Crystal record: V2Rh3 (Immm)

The starting structure is a calculated one from the Alexandria database (agm005530823).

Structure relaxed by r2SCAN in our DFT code. Also run on that structure: vdW-DF-cx (VASP). Relaxed separately: the hybrid HSE06 (our DFT code) and PBEsol (our DFT code).

Computing times, on virtual CPUs of a shared AMD EPYC server
Method | k-points | One run
r2SCAN (our DFT code) | 14×14×14 | 2.5 min on 1 CPU
r2SCAN (VASP) | 14×14×14 | not given
PBEsol (our DFT code) | 14×14×14 | 93 s on 1 CPU
vdW-DF-cx (VASP) | 14×14×14 | not given
MS-B86bl (VASP) | 14×14×14 | not given
r2SCAN (our DFT code, second run) | 14×14×14 | 73 s on 1 CPU
HSE06 (our DFT code) | 11×11×11 | 38 s on 12 CPUs
PBEsol+DMFT (w2dynamics) | 12×12×12 | not given
One run is the wall time to compute the 5-atom cell from scratch, at fixed geometry with those k-points, plus any analysis of its bands, orbitals and charges, which differs between methods. DMFT's k-points and times are for primitive cells, which can have fewer atoms, and one run covers its bands and all the iterations of its loop.

HSE06 tends to make a metal's bands too wide and its moments too large, so a GGA is often nearer to measurement. The density of states is a broadened average over interpolated bands, and can be 20% or more from the value at the Fermi level itself.

The crystal is orthorhombic (Immm). Its primitive cell in JSON:
{"lattice_angstrom": [[-2.7283, 0.0, 0.0], [0.0, 3.5577, 0.0], [1.3641, -1.7788, -6.9726]], "species": ["V", "V", "Rh", "Rh", "Rh"], "fractional": [[0.6055, 0.6055, 0.211], [0.3945, 0.3945, 0.789], [0.0, 0.0, 0.0], [0.8067, 0.8067, 0.6134], [0.1933, 0.1933, 0.3866]]}

Formation energy (eV/atom): r2SCAN gives −0.385, HSE06 gives −0.468, PBEsol gives −0.351
Volume per atom (Å³): r2SCAN gives 13.54, HSE06 gives 13.34, PBEsol gives 13.31
Bulk modulus (GPa): HSE06 gives 263, PBEsol gives 260
Density of states at E_F (states/eV per atom): r2SCAN gives 0.97, HSE06 gives 0.68, PBEsol gives 1.06, vdW-DF-cx gives 1.07
Shear modulus (GPa): HSE06 gives 99, PBEsol gives 101
Debye temperature from elasticity (K): HSE06 gives 439, PBEsol gives 442
Highest phonon at Γ (cm⁻¹): r2SCAN gives 271, HSE06 gives 283, PBEsol gives 263

It has no band gap in r2SCAN, and the states at the Fermi level are mainly V d and Rh d. It has none in HSE06 either. The machine-learned potential SevenNet-l3i5 has no result, as it relaxes the crystal to another structure. Dynamical mean-field theory (PBEsol+DMFT in w2dynamics; U = 4.5 eV and J = 0.67 eV on Rh d; U = 4.9 eV and J = 0.64 eV on V d) describes the paramagnet at 600 K. Such results depend on U and J. The paramagnet is a Fermi liquid. It has a mass enhancement of 1.3 and no large unscreened d moment.

At 0 K, r2SCAN finds no imaginary vibration at the zone centre.